Relaxed structures: Na2Nb2Se3S

One point defect at a time was put into Na2Nb2Se3S: S vacancy; S interstitial. The perfect cell has 32 atoms. Its lattice was held, and the atoms relaxed.

Na2Nb2Se3S (P3m1), relaxed in HSE06:
{"group": "P3m1", "cell": {"a": 3.496, "c": 14.747}, "sites": [["Na", "1c", "2/3", "1/3", 0.4906], ["Na", "1c", "2/3", "1/3", 0.9993], ["Nb", "1c", "2/3", "1/3", 0.2346], ["Nb", "1c", "2/3", "1/3", 0.7439], ["S", "1b", "1/3", "2/3", 0.1324], ["Se", "1a", 0, 0, 0.6324], ["Se", "1a", 0, 0, 0.8553], ["Se", "1b", "1/3", "2/3", 0.3465]]}

Na2Nb2Se3S (P3m1), relaxed in r2SCAN+D3(BJ)-ATM:
{"group": "P3m1", "cell": {"a": 3.509, "c": 14.593}, "sites": [["Na", "1c", "2/3", "1/3", 0.001], ["Na", "1c", "2/3", "1/3", 0.5095], ["Nb", "1c", "2/3", "1/3", 0.2561], ["Nb", "1c", "2/3", "1/3", 0.7653], ["S", "1b", "1/3", "2/3", 0.8691], ["Se", "1a", 0, 0, 0.1429], ["Se", "1a", 0, 0, 0.3694], ["Se", "1b", "1/3", "2/3", 0.6516]]}

A neutral S vacancy in Na2Nb2Se3S (P3m1), 32-atom cell, relaxed in HSE06:
{"group": "P3m1", "cell": {"a": 6.992, "c": 14.747}, "sites": [["Na", "1c", "2/3", "1/3", 0.0009], ["Na", "1c", "2/3", "1/3", 0.5096], ["Na", "3d", 0.1647, 0.3295, 0.9988], ["Na", "3d", 0.1654, 0.3308, 0.5102], ["Nb", "1c", "2/3", "1/3", 0.255], ["Nb", "1c", "2/3", "1/3", 0.7667], ["Nb", "3d", 0.1661, 0.3323, 0.7662], ["Nb", "3d", 0.1671, 0.3342, 0.2553], ["S", "3d", 0.5008, 0.0015, 0.8686], ["Se", "1a", 0, 0, 0.6581], ["Se", "1b", "1/3", "2/3", 0.1434], ["Se", "1b", "1/3", "2/3", 0.3672], ["Se", "3d", 0.0032, 0.5016, 0.6543], ["Se", "3d", 0.3324, 0.1662, 0.1438], ["Se", "3d", 0.3334, 0.1667, 0.3666]]}

A neutral S vacancy in Na2Nb2Se3S (P3m1), 32-atom cell, relaxed in PBEsol:
{"group": "P3m1", "cell": {"a": 6.957, "c": 14.738}, "sites": [["Na", "1c", "2/3", "1/3", 0.0009], ["Na", "1c", "2/3", "1/3", 0.5097], ["Na", "3d", 0.1645, 0.3289, 0.9984], ["Na", "3d", 0.1653, 0.3307, 0.5104], ["Nb", "1c", "2/3", "1/3", 0.2549], ["Nb", "1c", "2/3", "1/3", 0.767], ["Nb", "3d", 0.1665, 0.3329, 0.7667], ["Nb", "3d", 0.1669, 0.3338, 0.2551], ["S", "3d", 0.5008, 0.0017, 0.8687], ["Se", "1a", 0, 0, 0.6583], ["Se", "1b", "1/3", "2/3", 0.143], ["Se", "1b", "1/3", "2/3", 0.3673], ["Se", "3d", 0.0033, 0.5017, 0.6543], ["Se", "3d", 0.3325, 0.1662, 0.1434], ["Se", "3d", 0.3334, 0.1667, 0.3668]]}

A neutral S vacancy in Na2Nb2Se3S (P3m1), 32-atom cell, relaxed in r2SCAN:
{"group": "P3m1", "cell": {"a": 7.053, "c": 14.684}, "sites": [["Na", "1c", "2/3", "1/3", 0.001], ["Na", "1c", "2/3", "1/3", 0.5095], ["Na", "3d", 0.1653, 0.3306, 0.5105], ["Na", "3d", 0.1657, 0.3314, 0.9994], ["Nb", "1c", "2/3", "1/3", 0.2551], ["Nb", "1c", "2/3", "1/3", 0.7666], ["Nb", "3d", 0.1668, 0.3337, 0.7659], ["Nb", "3d", 0.1669, 0.3339, 0.2554], ["S", "3d", 0.5006, 0.0012, 0.8694], ["Se", "1a", 0, 0, 0.6575], ["Se", "1b", "1/3", "2/3", 0.1426], ["Se", "1b", "1/3", "2/3", 0.3684], ["Se", "3d", 0.0023, 0.5012, 0.6528], ["Se", "3d", 0.3325, 0.1662, 0.1428], ["Se", "3d", 0.3333, 0.1667, 0.3678]]}

A neutral S vacancy in Na2Nb2Se3S (P3m1), 32-atom cell, relaxed in r2SCAN+D3(BJ)-ATM:
{"group": "P3m1", "cell": {"a": 7.019, "c": 14.593}, "sites": [["Na", "1c", "2/3", "1/3", 0.0013], ["Na", "1c", "2/3", "1/3", 0.5097], ["Na", "3d", 0.1649, 0.3298, 0.9991], ["Na", "3d", 0.1653, 0.3306, 0.5105], ["Nb", "1c", "2/3", "1/3", 0.2551], ["Nb", "1c", "2/3", "1/3", 0.7667], ["Nb", "3d", 0.1663, 0.3326, 0.766], ["Nb", "3d", 0.1672, 0.3345, 0.2554], ["S", "3d", 0.5006, 0.0012, 0.8702], ["Se", "1a", 0, 0, 0.6563], ["Se", "1b", "1/3", "2/3", 0.1416], ["Se", "1b", "1/3", "2/3", 0.3693], ["Se", "3d", 0.0025, 0.5012, 0.6522], ["Se", "3d", 0.3323, 0.1662, 0.1421], ["Se", "3d", 0.3333, 0.1667, 0.3685]]}

A neutral S interstitial in Na2Nb2Se3S (P3m1), 32-atom cell, relaxed in HSE06:
{"group": "P3m1", "cell": {"a": 6.992, "c": 14.747}, "sites": [["Na", "1b", "1/3", "2/3", 0.0009], ["Na", "1b", "1/3", "2/3", 0.5124], ["Na", "3d", 0.3334, 0.1667, 0.0024], ["Na", "3d", 0.3888, 0.1944, 0.5241], ["Nb", "1b", "1/3", "2/3", 0.253], ["Nb", "1b", "1/3", "2/3", 0.7773], ["Nb", "3d", 0.3297, 0.1649, 0.7753], ["Nb", "3d", 0.3455, 0.1728, 0.2486], ["S", "1a", 0, 0, 0.486], ["S", "1c", "2/3", "1/3", 0.8762], ["S", "3d", 0.1657, 0.3314, 0.8773], ["Se", "1a", 0, 0, 0.1407], ["Se", "1a", 0, 0, 0.3423], ["Se", "1c", "2/3", "1/3", 0.6684], ["Se", "3d", 0.0051, 0.5026, 0.1391], ["Se", "3d", 0.17, 0.3401, 0.6642], ["Se", "3d", 0.5017, 0.0035, 0.3639]]}

A neutral S interstitial in Na2Nb2Se3S (P3m1), 32-atom cell, relaxed in PBEsol:
{"group": "P3m1", "cell": {"a": 6.957, "c": 14.738}, "sites": [["Na", "1b", "1/3", "2/3", 0.0007], ["Na", "1b", "1/3", "2/3", 0.5124], ["Na", "3d", 0.3335, 0.1667, 0.0023], ["Na", "3d", 0.3909, 0.1954, 0.5234], ["Nb", "1b", "1/3", "2/3", 0.2532], ["Nb", "1b", "1/3", "2/3", 0.7773], ["Nb", "3d", 0.3291, 0.1646, 0.7752], ["Nb", "3d", 0.3454, 0.1727, 0.2489], ["S", "1a", 0, 0, 0.4888], ["S", "1c", "2/3", "1/3", 0.8759], ["S", "3d", 0.1657, 0.3315, 0.8771], ["Se", "1a", 0, 0, 0.1407], ["Se", "1a", 0, 0, 0.3433], ["Se", "1c", "2/3", "1/3", 0.6684], ["Se", "3d", 0.0055, 0.5027, 0.1389], ["Se", "3d", 0.1698, 0.3396, 0.6635], ["Se", "3d", 0.5017, 0.0034, 0.3643]]}

A neutral S interstitial in Na2Nb2Se3S (P3m1), 32-atom cell, relaxed in r2SCAN:
{"group": "P3m1", "cell": {"a": 7.053, "c": 14.684}, "sites": [["Na", "1b", "1/3", "2/3", 0.0013], ["Na", "1b", "1/3", "2/3", 0.5127], ["Na", "3d", 0.3336, 0.1668, 0.0026], ["Na", "3d", 0.3879, 0.194, 0.5234], ["Nb", "1b", "1/3", "2/3", 0.2532], ["Nb", "1b", "1/3", "2/3", 0.7774], ["Nb", "3d", 0.3296, 0.1648, 0.7753], ["Nb", "3d", 0.3461, 0.1731, 0.2485], ["S", "1a", 0, 0, 0.4869], ["S", "1c", "2/3", "1/3", 0.8773], ["S", "3d", 0.1658, 0.3315, 0.8783], ["Se", "1a", 0, 0, 0.1393], ["Se", "1a", 0, 0, 0.342], ["Se", "1c", "2/3", "1/3", 0.6674], ["Se", "3d", 0.005, 0.5025, 0.1382], ["Se", "3d", 0.1701, 0.3402, 0.6633], ["Se", "3d", 0.5016, 0.0033, 0.365]]}

A neutral S interstitial in Na2Nb2Se3S (P3m1), 32-atom cell, relaxed in r2SCAN+D3(BJ)-ATM:
{"group": "P3m1", "cell": {"a": 7.019, "c": 14.593}, "sites": [["Na", "1b", "1/3", "2/3", 0.0013], ["Na", "1b", "1/3", "2/3", 0.5129], ["Na", "3d", 0.3336, 0.1668, 0.0027], ["Na", "3d", 0.3892, 0.1946, 0.5228], ["Nb", "1b", "1/3", "2/3", 0.2532], ["Nb", "1b", "1/3", "2/3", 0.7774], ["Nb", "3d", 0.3295, 0.1647, 0.7753], ["Nb", "3d", 0.3461, 0.1731, 0.2486], ["S", "1a", 0, 0, 0.4881], ["S", "1c", "2/3", "1/3", 0.8779], ["S", "3d", 0.1657, 0.3315, 0.8789], ["Se", "1a", 0, 0, 0.1388], ["Se", "1a", 0, 0, 0.3427], ["Se", "1c", "2/3", "1/3", 0.6669], ["Se", "3d", 0.0051, 0.5026, 0.1375], ["Se", "3d", 0.1702, 0.3403, 0.6625], ["Se", "3d", 0.5015, 0.003, 0.3659]]}
